Relaxed structures: PdPtGe

One point defect at a time was put into PdPtGe: Pt-on-Pd antisite (site 1 of 3); Pt-on-Pd antisite (site 3 of 3); Pt vacancy (site 2 of 3). The perfect cell has 27 atoms. Its lattice was held, and the atoms relaxed.

PdPtGe (P1), relaxed in r2SCAN:
27
Lattice="3.317 -3.6233 5.6843 -3.3517 3.6233 5.7043 -6.6687 -3.6233 0.0199" pbc="T T T"
Pd -5.808 -3.624 1.541
Pd -1.226 -1.812 2.277
Pd -4.652 -5.435 3.435
Pd -4.652 -1.812 3.435
Ge -0.024 -3.622 3.817
Ge -6.693 0.001 3.837
Ge -0.024 0.001 3.817
Pt -2.455 -3.623 4.144
Pt -2.455 0 4.144
Ge -3.361 -5.435 5.677
Pt -5.129 -3.624 5.713
Pt 1.54 -3.624 5.693
Ge -3.361 -1.812 5.677
Pt -5.129 -0.001 5.713
Ge -3.361 1.811 5.677
Pt -0.755 -5.435 5.773
Pt -7.424 -1.812 5.793
Pt -0.755 -1.812 5.773
Pd -2.491 -3.624 7.225
Pd -2.491 -0.001 7.225
Ge -0.051 -3.622 7.554
Ge -6.72 0.002 7.574
Ge -0.051 0.002 7.554
Pd -4.578 -5.436 7.981
Pd -4.578 -1.812 7.981
Pd -1.335 -1.812 9.119
Pt -5.807 -3.623 9.848

PdPtGe (P1), relaxed in PBEsol:
27
Lattice="3.3112 -3.5477 5.7072 -3.3448 3.5477 5.7267 -6.656 -3.5477 0.0194" pbc="T T T"
Pd -5.785 -3.548 1.555
Pd -1.252 -1.774 2.263
Pd -4.639 -5.322 3.466
Pd -4.639 -1.774 3.466
Ge -0.012 -3.547 3.818
Ge -6.668 0.001 3.838
Ge -0.012 0.001 3.818
Pt -2.438 -3.548 4.162
Pt -2.438 0 4.162
Ge -3.353 -5.322 5.711
Pt -5.132 -3.548 5.738
Pt 1.524 -3.548 5.718
Ge -3.353 -1.774 5.711
Pt -5.132 0 5.738
Ge -3.353 1.774 5.711
Pt -0.755 -5.322 5.773
Pt -7.411 -1.774 5.792
Pt -0.755 -1.774 5.773
Pd -2.474 -3.548 7.262
Pd -2.474 0 7.262
Ge -0.046 -3.547 7.6
Ge -6.702 0.001 7.619
Ge -0.046 0.001 7.6
Pd -4.597 -5.322 7.99
Pd -4.597 -1.774 7.99
Pd -1.328 -1.774 9.174
Pt -5.783 -3.548 9.889

A neutral Pt-on-Pd antisite (site 1 of 3) in PdPtGe (P1), 27-atom cell, relaxed in r2SCAN:
27
Lattice="3.317 -3.6233 5.6843 -3.3517 3.6233 5.7043 -6.6687 -3.6233 0.0199" pbc="T T T"
Pd -5.807 -3.63 1.549
Pd -1.206 -1.837 2.308
Pd -4.649 -5.462 3.431
Pd -4.603 -1.794 3.397
Ge -0.026 -3.651 3.821
Ge -6.699 -3.561 3.826
Ge -6.7 -0.014 3.818
Pt -2.457 0.043 4.132
Pt -2.462 -3.64 4.152
Ge -3.368 -1.798 5.644
Ge -3.355 -5.443 5.666
Pt -5.135 -3.615 5.688
Pt 1.532 -3.628 5.711
Pt -0.764 -1.798 5.687
Pt -5.145 -0.01 5.703
Ge -3.369 1.801 5.718
Pt -0.76 -5.44 5.783
Pt -7.42 -1.825 5.896
Pd -2.475 -3.584 7.207
Pd -2.486 -0.037 7.229
Ge -0.054 -3.549 7.55
Ge -0.038 -0.072 7.559
Ge -6.714 0.004 7.583
Pt -4.545 -5.411 7.959
Pd -4.598 -1.811 7.97
Pd -1.389 -1.806 9.171
Pt -5.803 -3.652 9.858

A neutral Pt-on-Pd antisite (site 1 of 3) in PdPtGe (P1), 27-atom cell, relaxed in PBEsol:
27
Lattice="3.3112 -3.5477 5.7072 -3.3448 3.5477 5.7267 -6.656 -3.5477 0.0194" pbc="T T T"
Pd -5.784 -3.552 1.564
Ge -3.354 -3.545 1.9
Pd -1.242 -1.795 2.285
Pd -4.601 -1.755 3.439
Pd -4.639 -5.345 3.463
Ge -6.669 -3.497 3.831
Ge -6.672 -0.016 3.825
Pt -2.447 -3.56 4.168
Pt -2.437 0.038 4.151
Ge -3.346 -5.329 5.698
Pt 1.516 -3.552 5.734
Pt -5.134 -3.539 5.718
Ge -3.357 -1.76 5.683
Pt -0.761 -1.762 5.697
Pt -5.147 -0.008 5.732
Ge -3.36 1.763 5.747
Pt -0.76 -5.326 5.78
Pt -7.412 -1.785 5.874
Pd -2.461 -3.512 7.247
Pd -2.469 -0.034 7.269
Ge -0.048 -3.485 7.596
Ge -0.035 -0.06 7.604
Pt -4.568 -5.301 7.968
Pd -4.616 -1.774 7.981
Pd -1.369 -1.771 9.218
Ge -3.361 -0.024 9.549
Pt -5.778 -3.574 9.898

A neutral Pt-on-Pd antisite (site 3 of 3) in PdPtGe (P1), 27-atom cell, relaxed in r2SCAN:
27
Lattice="3.317 -3.6233 5.6843 -3.3517 3.6233 5.7043 -6.6687 -3.6233 0.0199" pbc="T T T"
Pt -5.789 -3.632 1.572
Pd -1.245 -1.823 2.287
Pd -4.642 -5.478 3.445
Pd -4.641 -1.773 3.437
Ge -0.035 -3.639 3.819
Ge -6.688 0.013 3.835
Ge -0.029 0.007 3.823
Pt -2.454 0.015 4.149
Pt -2.469 -3.629 4.152
Ge -3.359 -5.453 5.687
Pt -5.12 -3.626 5.7
Pt 1.526 -3.634 5.695
Ge -3.364 -1.804 5.672
Pt -5.13 0.011 5.72
Ge -3.355 1.819 5.696
Pt -0.759 -5.429 5.752
Pt -7.408 -1.819 5.768
Pt -0.753 -1.81 5.752
Pd -2.493 -3.605 7.221
Pd -2.489 -0.012 7.228
Ge -0.045 -0.009 7.544
Ge -0.056 -3.61 7.559
Ge -6.711 0.003 7.582
Pd -4.592 -5.427 7.966
Pd -4.598 -1.811 7.971
Pd -1.331 -1.808 9.127
Pt -5.801 -3.633 9.837

A neutral Pt-on-Pd antisite (site 3 of 3) in PdPtGe (P1), 27-atom cell, relaxed in PBEsol:
27
Lattice="3.3112 -3.5477 5.7072 -3.3448 3.5477 5.7267 -6.656 -3.5477 0.0194" pbc="T T T"
Pt -5.765 -3.557 1.588
Pd -1.265 -1.781 2.273
Pd -4.632 -5.362 3.478
Pd -4.633 -1.739 3.471
Ge -0.018 0.006 3.832
Pt -2.452 -3.552 4.171
Pt -2.44 0.015 4.164
Ge -3.352 -5.34 5.717
Pt -5.121 -3.551 5.727
Pt 1.508 -3.559 5.72
Ge -3.357 -1.764 5.706
Pt -5.133 0.013 5.742
Ge -3.349 1.782 5.723
Pt -0.762 -5.319 5.758
Pt -7.397 -1.779 5.776
Pt -0.755 -1.772 5.754
Pd -2.477 -3.531 7.255
Pd -2.473 -0.008 7.262
Ge -0.052 -3.538 7.602
Ge -6.686 0.004 7.628
Ge -0.041 -0.009 7.589
Pd -4.603 -5.318 7.977
Pd -4.611 -1.772 7.982
Pd -1.327 -1.769 9.178
Ge -3.352 -3.537 9.542
Ge -3.368 -0.014 9.545
Pt -5.777 -3.558 9.875

A neutral Pt vacancy (site 2 of 3) in PdPtGe (P1), 27-atom cell, relaxed in r2SCAN:
26
Lattice="3.317 -3.6233 5.6843 -3.3517 3.6233 5.7043 -6.6687 -3.6233 0.0199" pbc="T T T"
Pd -5.789 -3.65 1.587
Ge -3.362 -3.602 1.895
Ge -3.314 -0.084 1.911
Pd -1.304 -1.67 2.329
Pd -4.508 -1.695 3.427
Pd -4.607 -5.43 3.453
Ge -0.068 -3.578 3.836
Ge -0.149 -0.05 3.889
Pt -2.488 -3.576 4.185
Pt -7.451 -1.867 5.606
Ge -3.32 1.767 5.623
Ge -3.386 -5.466 5.72
Pt -0.788 -5.436 5.732
Pt 1.538 -3.674 5.654
Pt -5.119 -3.619 5.731
Ge -3.361 -1.744 5.695
Pt -0.82 -1.738 5.677
Pt -5.111 0.043 5.718
Pd -2.526 -3.645 7.24
Pd -2.497 0.046 7.255
Ge -6.726 -3.575 7.569
Pd -4.602 -1.782 7.997
Pd -4.69 -5.645 8.055
Pd -1.091 -1.938 9.005
Ge -3.364 -3.584 9.533
Pt -5.799 -3.65 9.841

A neutral Pt vacancy (site 2 of 3) in PdPtGe (P1), 27-atom cell, relaxed in PBEsol:
26
Lattice="3.3112 -3.5477 5.7072 -3.3448 3.5477 5.7267 -6.656 -3.5477 0.0194" pbc="T T T"
Pd -5.772 -3.608 1.587
Ge -3.353 -3.542 1.915
Ge -3.309 -0.072 1.962
Pd -1.318 -1.667 2.316
Pd -4.622 -5.32 3.509
Pd -4.555 -1.69 3.46
Ge -0.045 -3.523 3.837
Ge -0.132 -0.07 3.878
Pt -2.465 -3.512 4.2
Pt -7.428 -1.828 5.607
Ge -3.301 1.718 5.625
Pt 1.517 -3.61 5.696
Ge -3.333 -1.686 5.689
Pt -0.795 -1.709 5.718
Pt -5.121 0.043 5.734
Ge -3.38 -5.359 5.767
Pt -0.792 -5.33 5.774
Pt -5.106 -3.533 5.754
Pd -2.502 -3.547 7.257
Pd -2.472 0.053 7.282
Ge -6.698 -3.477 7.606
Pd -4.608 -1.731 7.991
Pd -4.673 -5.505 8.073
Pd -1.144 -1.859 9.079
Ge -3.346 -3.485 9.541
Pt -5.774 -3.557 9.872
